TiVRu2Si4 (P4/mmm)

This crystal was built from TiVNi2Si4 (Pmm2; itself made from TiSi by substitution) by replacing Ni by Ru.

Method
The geometry is from PBEsol (our DFT code, 420 eV cutoff) under symmetry constraints. Values from the hybrid HSE06 (our DFT code), the machine-learned potential PET-OMat-S and r2SCAN (our DFT code) follow a separate relaxation.

Computing times, on virtual CPUs of a shared AMD EPYC server
Method | k-points | One run
PBEsol (our DFT code) | 10×6×10 | 47 s on 1 CPU
r2SCAN (our DFT code) | 10×6×10 | 34 s on 1 CPU
TASK (VASP) | 10×6×10 | not given
HSE06 (our DFT code) | 8×5×8 | 1.8 min on 4 CPUs
PET-OMat-S | n/a | under 1 s on 1 CPU
PBEsol+DMFT (w2dynamics) | 10×10×8 | not given
One run is the wall time to compute the 8-atom cell from scratch, at fixed geometry with those k-points, plus any analysis of its bands, orbitals and charges, which differs between methods. DMFT's k-points and times are for primitive cells, which can have fewer atoms, and one run covers its bands and all the iterations of its loop.

The cell's proportions changed by 29% as it relaxed. HSE06 tends to make a metal's bands too wide and its moments too large, so a GGA is often nearer to measurement. The density of states is a broadened average over interpolated bands, and can be 20% or more from the value at the Fermi level itself.

Structure
{"space_group": "P4/mmm (No. 123)", "abc_angstrom": [4.203, 4.203, 5.819], "angles": [90, 90, 90], "sites": [["Si", "4i", 0, 0.5, 0.2648], ["Ti", "1a", 0, 0, 0], ["V", "1b", 0, 0, 0.5], ["Ru", "1d", 0.5, 0.5, 0.5], ["Ru", "1c", 0.5, 0.5, 0]]}

Properties
Property | PBEsol | HSE06 | PET-OMat-S | r2SCAN
Formation energy (eV/atom) | −0.520 | −0.508 | −0.412 | −0.426
Volume per atom (Å³) | 12.85 | 12.81 | 13.25 | 12.96
Bulk modulus (GPa) | 209 | 218 | 181 | 206
Density of states at E_F (states/eV per atom) | 0.59 | 0.38 | n/a | 0.56
Shear modulus (GPa) | 64 | 23 | 45 | 54
Debye temperature from elasticity (K) | 442 | 267 | 375 | 409
Highest phonon at Γ (cm⁻¹) | 380 | 390 | 369 | 387

It has no band gap in PBEsol, and the states at the Fermi level are mainly Ru d, V d and Ti d. It has none in HSE06 either. Dynamical mean-field theory (PBEsol+DMFT in w2dynamics; U = 4.7 eV and J = 0.62 eV on Ru d; U = 3.7 eV and J = 0.57 eV on Ti d; U = 4.9 eV and J = 0.64 eV on V d) describes the paramagnet at 600 K. Such results depend on U and J. The paramagnet is a Fermi liquid. It has a mass enhancement of 1.1 and no large unscreened d moment.

Stability
At 0 K, PBEsol finds no imaginary vibration at the zone centre, though r2SCAN finds a vibration that is very soft or unstable.